Relaxed structures: NdNi4Ag

In NdNi4Ag, every Nd atom was replaced by Sc or La. Each began in the structure of NdNi4Ag, and the atoms and the lattice relaxed within its symmetry.

NdNi4Ag (F-43m), spin-polarized, relaxed in PBEsol+U (VASP) (doubtful):
{"group": "F-43m", "cell": {"a": 6.96}, "sites": [["Ag", "4c", 0.25, 0.25, 0.25], ["Nd", "4a", 0, 0, 0], ["Ni", "16e", 0.1241, 0.1241, 0.6241]]}

NdNi4Ag (F-43m), spin-polarized, relaxed in OFR2 (VASP):
{"group": "F-43m", "cell": {"a": 6.953}, "sites": [["Ag", "4c", 0.25, 0.25, 0.25], ["Nd", "4a", 0, 0, 0], ["Ni", "16e", 0.124, 0.124, 0.624]]}

ScNi4Ag (F-43m), relaxed in PBEsol+U (VASP):
{"group": "F-43m", "cell": {"a": 6.728}, "sites": [["Ag", "4c", 0.25, 0.25, 0.25], ["Ni", "16e", 0.1248, 0.1248, 0.6248], ["Sc", "4a", 0, 0, 0]]}

ScNi4Ag (F-43m), relaxed in r2SCAN (VASP):
{"group": "F-43m", "cell": {"a": 6.769}, "sites": [["Ag", "4c", 0.25, 0.25, 0.25], ["Ni", "16e", 0.1247, 0.1247, 0.6247], ["Sc", "4a", 0, 0, 0]]}

ScNi4Ag (F-43m), relaxed in OFR2 (VASP):
{"group": "F-43m", "cell": {"a": 6.737}, "sites": [["Ag", "4c", 0.25, 0.25, 0.25], ["Ni", "16e", 0.1247, 0.1247, 0.6247], ["Sc", "4a", 0, 0, 0]]}

LaNi4Ag (F-43m), relaxed in PBEsol+U (VASP):
{"group": "F-43m", "cell": {"a": 7.009}, "sites": [["Ag", "4c", 0.25, 0.25, 0.25], ["La", "4a", 0, 0, 0], ["Ni", "16e", 0.124, 0.124, 0.624]]}

ScNi4Ag (F-43m), held on the lattice of NdNi4Ag, relaxed in PBEsol (our DFT code):
{"group": "F-43m", "cell": {"a": 6.916}, "sites": [["Ag", "4c", 0.25, 0.25, 0.25], ["Ni", "16e", 0.1248, 0.1248, 0.6248], ["Sc", "4a", 0, 0, 0]]}

ScNi4Ag (F-43m), held on the lattice of NdNi4Ag, relaxed in PBEsol+U (VASP):
{"group": "F-43m", "cell": {"a": 6.96}, "sites": [["Ag", "4c", 0.25, 0.25, 0.25], ["Ni", "16e", 0.1248, 0.1248, 0.6248], ["Sc", "4a", 0, 0, 0]]}

ScNi4Ag (F-43m), held on the lattice of NdNi4Ag, relaxed in r2SCAN (VASP):
{"group": "F-43m", "cell": {"a": 7.003}, "sites": [["Ag", "4c", 0.25, 0.25, 0.25], ["Ni", "16e", 0.1248, 0.1248, 0.6248], ["Sc", "4a", 0, 0, 0]]}

ScNi4Ag (F-43m), held on the lattice of NdNi4Ag, relaxed in OFR2 (VASP):
{"group": "F-43m", "cell": {"a": 6.953}, "sites": [["Ag", "4c", 0.25, 0.25, 0.25], ["Ni", "16e", 0.1248, 0.1248, 0.6248], ["Sc", "4a", 0, 0, 0]]}
